Relaxed structures: GeSi5

One point defect at a time was put into GeSi5: Ge-on-Si antisite (site 1 of 3); Si vacancy (site 2 of 3); Si-on-Ge antisite. The perfect cell has 48 atoms. Its lattice was held, and the atoms relaxed.

A neutral Ge-on-Si antisite (site 1 of 3) in GeSi5 (P2/c), 48-atom cell, relaxed in r2SCAN:
48
Lattice="-2.7388 5.477 -8.2144 2.7388 5.477 8.2144 8.2153 0 -8.214" pbc="T T T"
Si 4.777 4.776 -11.654
Si 3.428 3.435 -10.267
Ge 0.683 6.144 -10.275
Ge 6.161 6.152 -10.269
Si 4.786 2.079 -8.894
Si 2.07 4.773 -8.884
Si 7.548 4.778 -8.881
Si 4.773 7.547 -8.896
Si 7.54 10.245 -8.883
Si 6.185 3.406 -7.53
Si 3.412 6.171 -7.545
Si 6.167 8.883 -7.535
Si 7.535 2.04 -6.159
Ge -0.685 4.802 -6.159
Ge 4.797 4.798 -6.159
Si 7.523 7.526 -6.162
Si 2.076 7.495 -6.138
Si 6.177 0.705 -4.775
Si 3.408 3.404 -4.787
Si 8.883 3.405 -4.783
Si 0.701 6.172 -4.768
Si 6.177 6.18 -4.775
Si 3.415 8.881 -4.788
Si 8.88 8.883 -4.79
Si -0.676 2.077 -3.427
Si 4.805 2.071 -3.427
Si 2.04 4.768 -3.434
Si 7.515 4.773 -3.439
Si -0.669 7.548 -3.427
Si 4.813 7.554 -3.427
Si 2.039 10.246 -3.445
Si 0.678 3.433 -2.054
Si 6.163 3.434 -2.058
Ge 3.424 6.158 -2.06
Ge 8.899 6.151 -2.054
Si 0.684 8.91 -2.054
Si 2.016 2.047 -0.7
Si 4.827 4.798 -0.688
Si 2.041 7.55 -0.681
Si 0.663 0.693 0.669
Ge 3.44 3.401 0.679
Si 0.663 6.189 0.669
Si 6.153 6.19 0.667
Si 3.438 8.883 0.682
Ge 2.032 4.826 2.075
Ge 7.529 4.808 2.052
Si 4.793 7.52 2.054
Si 3.438 6.187 3.445

A neutral Ge-on-Si antisite (site 1 of 3) in GeSi5 (P2/c), 48-atom cell, relaxed in PBEsol:
48
Lattice="-2.7343 5.4681 -8.2007 2.7343 5.4681 8.2007 8.2022 0 -8.2004" pbc="T T T"
Si 4.767 4.767 -11.634
Ge 0.682 6.133 -10.257
Si 3.423 3.43 -10.245
Ge 6.152 6.142 -10.249
Si 4.777 2.077 -8.876
Si 2.066 4.764 -8.866
Si 7.539 4.77 -8.863
Si 4.763 7.536 -8.877
Si 7.529 10.228 -8.866
Si 6.178 3.399 -7.521
Si 3.406 6.161 -7.535
Si 6.158 8.867 -7.525
Si 7.523 2.039 -6.152
Ge -0.681 4.795 -6.152
Ge 4.791 4.789 -6.152
Si 7.51 7.515 -6.155
Si 2.073 7.482 -6.131
Si 6.168 0.704 -4.768
Si 3.401 3.397 -4.78
Si 8.869 3.398 -4.775
Si 0.702 6.162 -4.759
Si 6.168 6.172 -4.767
Si 3.409 8.865 -4.78
Si 8.865 8.869 -4.783
Si -0.673 2.076 -3.422
Si 4.798 2.07 -3.421
Si 2.034 4.758 -3.425
Si 7.502 4.763 -3.433
Si -0.664 7.538 -3.421
Si 4.807 7.545 -3.42
Si 2.032 10.226 -3.44
Si 6.153 3.428 -2.052
Ge 3.419 6.148 -2.055
Si 0.676 3.426 -2.047
Ge 8.885 6.141 -2.049
Si 0.684 8.894 -2.047
Si 2.011 2.042 -0.697
Si 4.822 4.789 -0.686
Si 2.037 7.538 -0.677
Si 0.66 0.692 0.666
Ge 3.436 3.395 0.677
Si 0.662 6.182 0.667
Si 6.141 6.183 0.663
Si 3.434 8.867 0.677
Ge 7.515 4.8 2.045
Si 4.783 7.509 2.047
Ge 2.028 4.821 2.072
Si 3.435 6.178 3.439

A neutral Si vacancy (site 2 of 3) in GeSi5 (P2/c), 48-atom cell, relaxed in r2SCAN:
{"group": "C2", "cell": {"a": 17.318, "b": 10.954, "c": 11.617, "beta": 116.56}, "sites": [["Ge", "2a", 0, 0.0031, 0], ["Ge", "2a", 0, 0.4986, 0], ["Ge", "4c", 0.1161, 0.1066, 0.7371], ["Ge", "4c", 0.1208, 0.6421, 0.734], ["Ge", "4c", 0.2454, 0.5037, 0.4999], ["Si", "2b", 0, 0.3756, 0.5], ["Si", "4c", 0, 0.5031, 0.335], ["Si", "4c", 0.0003, 0.3741, 0.1707], ["Si", "4c", 0.0028, 0.8715, 0.1683], ["Si", "4c", 0.0165, 0.9721, 0.357], ["Si", "4c", 0.1147, 0.78, 0.5542], ["Si", "4c", 0.1213, 0.6326, 0.4111], ["Si", "4c", 0.1222, 0.2449, 0.9095], ["Si", "4c", 0.1234, 0.2469, 0.5811], ["Si", "4c", 0.1248, 0.2484, 0.2508], ["Si", "4c", 0.1253, 0.1223, 0.4161], ["Si", "4c", 0.1255, 0.754, 0.9163], ["Si", "4c", 0.1266, 0.7474, 0.2435], ["Si", "4c", 0.1268, 0.128, 0.0836], ["Si", "4c", 0.128, 0.6234, 0.0799], ["Si", "4c", 0.2468, 0.375, 0.9924], ["Si", "4c", 0.2474, 0.5058, 0.8277], ["Si", "4c", 0.2482, 0.3728, 0.6685], ["Si", "4c", 0.2489, 0.3753, 0.3354], ["Si", "4c", 0.2496, 0.4932, 0.1655]]}

A neutral Si vacancy (site 2 of 3) in GeSi5 (P2/c), 48-atom cell, relaxed in PBEsol:
{"group": "C2", "cell": {"a": 17.289, "b": 10.936, "c": 11.598, "beta": 116.55}, "sites": [["Ge", "2a", 0, 0.0033, 0], ["Ge", "2a", 0, 0.4984, 0], ["Ge", "4c", 0.1154, 0.105, 0.7361], ["Ge", "4c", 0.1206, 0.6438, 0.7325], ["Ge", "4c", 0.2454, 0.5045, 0.5], ["Si", "2b", 0, 0.3756, 0.5], ["Si", "4c", 0.0001, 0.5037, 0.3352], ["Si", "4c", 0.001, 0.3739, 0.1715], ["Si", "4c", 0.0025, 0.8721, 0.1694], ["Si", "4c", 0.016, 0.9676, 0.3621], ["Si", "4c", 0.1095, 0.7853, 0.5509], ["Si", "4c", 0.1209, 0.6345, 0.4123], ["Si", "4c", 0.1216, 0.2442, 0.9083], ["Si", "4c", 0.1234, 0.2465, 0.5811], ["Si", "4c", 0.1239, 0.1208, 0.4156], ["Si", "4c", 0.1254, 0.2477, 0.2518], ["Si", "4c", 0.1258, 0.7543, 0.9164], ["Si", "4c", 0.1263, 0.7475, 0.2435], ["Si", "4c", 0.1271, 0.1282, 0.0836], ["Si", "4c", 0.1282, 0.6232, 0.0799], ["Si", "4c", 0.246, 0.375, 0.9913], ["Si", "4c", 0.2468, 0.5063, 0.827], ["Si", "4c", 0.2484, 0.3727, 0.6684], ["Si", "4c", 0.2495, 0.4922, 0.1656], ["Si", "4c", 0.2496, 0.8743, 0.663]]}

A neutral Si-on-Ge antisite in GeSi5 (P2/c), 48-atom cell, relaxed in r2SCAN:
{"group": "C2", "cell": {"a": 17.318, "b": 10.954, "c": 11.617, "beta": 116.56}, "sites": [["Ge", "2a", 0, 0.2493, 0], ["Ge", "4c", 0.1249, 0.6258, 0.7499], ["Ge", "4c", 0.1252, 0.1254, 0.7504], ["Ge", "4c", 0.2496, 0.2492, 0.4995], ["Si", "2a", 0, 0.7494, 0], ["Si", "2b", 0, 0.3741, 0.5], ["Si", "2b", 0, 0.8743, 0.5], ["Si", "4c", 0.0004, 0.8748, 0.166], ["Si", "4c", 0.0004, 0.3767, 0.1683], ["Si", "4c", 0.0011, 0.2515, 0.3341], ["Si", "4c", 0.0015, 0.7516, 0.334], ["Si", "4c", 0.1233, 0.123, 0.4152], ["Si", "4c", 0.1237, 0.6235, 0.4159], ["Si", "4c", 0.1246, 0.4983, 0.5818], ["Si", "4c", 0.1246, 0.9984, 0.5818], ["Si", "4c", 0.1246, 0.6254, 0.083], ["Si", "4c", 0.1248, 0.5014, 0.2495], ["Si", "4c", 0.1248, 0, 0.2495], ["Si", "4c", 0.1251, 0.4991, 0.9183], ["Si", "4c", 0.1253, 0.9979, 0.9185], ["Si", "4c", 0.1264, 0.1233, 0.0844], ["Si", "4c", 0.2483, 0.7517, 0.1652], ["Si", "4c", 0.2486, 0.2517, 0.1657], ["Si", "4c", 0.2494, 0.3769, 0.3314], ["Si", "4c", 0.2497, 0.8763, 0.3319], ["Si", "4c", 0.2497, 0.3747, 0]]}

A neutral Si-on-Ge antisite in GeSi5 (P2/c), 48-atom cell, relaxed in PBEsol:
{"group": "C2", "cell": {"a": 17.289, "b": 10.936, "c": 11.598, "beta": 116.55}, "sites": [["Ge", "2a", 0, 0.2492, 0], ["Ge", "4c", 0.1249, 0.6259, 0.7498], ["Ge", "4c", 0.1253, 0.1254, 0.7505], ["Ge", "4c", 0.2496, 0.2491, 0.4994], ["Si", "2a", 0, 0.7493, 0], ["Si", "2b", 0, 0.374, 0.5], ["Si", "2b", 0, 0.8742, 0.5], ["Si", "4c", 0.0004, 0.8747, 0.1659], ["Si", "4c", 0.0005, 0.3768, 0.1683], ["Si", "4c", 0.0012, 0.2516, 0.334], ["Si", "4c", 0.0016, 0.7517, 0.334], ["Si", "4c", 0.1231, 0.1228, 0.4151], ["Si", "4c", 0.1237, 0.6234, 0.4159], ["Si", "4c", 0.1245, 0.4982, 0.5817], ["Si", "4c", 0.1245, 0.9983, 0.5818], ["Si", "4c", 0.1246, 0.6254, 0.083], ["Si", "4c", 0.1248, 0.5016, 0.2495], ["Si", "4c", 0.1248, 0.9999, 0.2495], ["Si", "4c", 0.1251, 0.499, 0.9183], ["Si", "4c", 0.1253, 0.9977, 0.9185], ["Si", "4c", 0.1266, 0.1232, 0.0844], ["Si", "4c", 0.2482, 0.7518, 0.1651], ["Si", "4c", 0.2485, 0.2518, 0.1657], ["Si", "4c", 0.2493, 0.3771, 0.3313], ["Si", "4c", 0.2497, 0.3747, 0], ["Si", "4c", 0.2497, 0.8764, 0.3318]]}
